Trigonal CePrH4 from first principles

This crystal was modelled from CeLaH4 (R-3m; itself made from CeH2 by substitution) by replacing La by Pr.

How was it computed?
Structure relaxed by PBEsol in the program VASP. Also run on that structure: all-electron PBE (FLEUR). Relaxed separately: the machine-learned potential PET-OMat-S.

Computing times, on virtual CPUs of a shared server
Method | k-points | One run
PBEsol (VASP) | 10×10×10 | not given
PBE (FLEUR) | 10×10×10 | 30 min on 2 CPUs
PET-OMat-S | n/a | under 1 s on 1 CPU
One run is the wall time to compute the 6-atom cell from scratch, at fixed geometry with those k-points, plus any analysis of its bands, orbitals and charges, which differs between methods.

The density of states is a broadened average over interpolated bands, and can be 20% or more from the value at the Fermi level itself. PBEsol: Without U the 4f levels lie too near the Fermi level. PBE: The open 4f shell is treated as ordinary bands, which puts it at or too near the Fermi level, so gaps aren't realistic. The spins were started parallel, and another order may lie lower.

Where are the atoms?
The crystal is trigonal (R-3m). Its primitive cell in POSCAR format:
CePrH4
1.0
-3.8127 0 0
1.9063 -3.3019 0
-1.9063 1.1006 6.2292
H Pr Ce
4 1 1
Direct
0.876 0.124 0.3721
0.6258 0.3742 0.1226
0.3742 0.6258 0.8774
0.124 0.876 0.6279
0.5 0.5 0.5
0 0 0

What does the calculation predict?
Property | PBEsol | PET-OMat-S | PBE
Formation energy (eV/atom) | −0.562 | −0.588 | n/a
Spin moment per atom (μB) | 0.52 | n/a | 0.38
Volume per atom (Å³) | 13.07 | 13.95 | n/a
Bulk modulus (GPa) | n/a | 62 | n/a
Density of states at E_F (states/eV per atom) | 2.68 | n/a | 2.61

It has no band gap in PBEsol, and the states at the Fermi level are mainly Ce f and Pr f.

What is known of its stability?
At 0 K, PET-OMat-S finds no imaginary vibration in a supercell of 48 atoms.